Relaxed structures: Bi

In pure Bi, every Bi atom was replaced by Mo or Sb. Each began in the structure of Bi, and the atoms and the lattice relaxed within its symmetry.

Bi (Im-3m), unstable to distortion according to a learned potential, relaxed in SCAN (GPAW):
{"group": "Im-3m", "cell": {"a": 3.927}, "sites": [["Bi", "2a", 0, 0, 0]]}

Sb (Im-3m), unstable to distortion according to a learned potential, relaxed in LDA (ABINIT):
{"group": "Im-3m", "cell": {"a": 3.708}, "sites": [["Sb", "2a", 0, 0, 0]]}
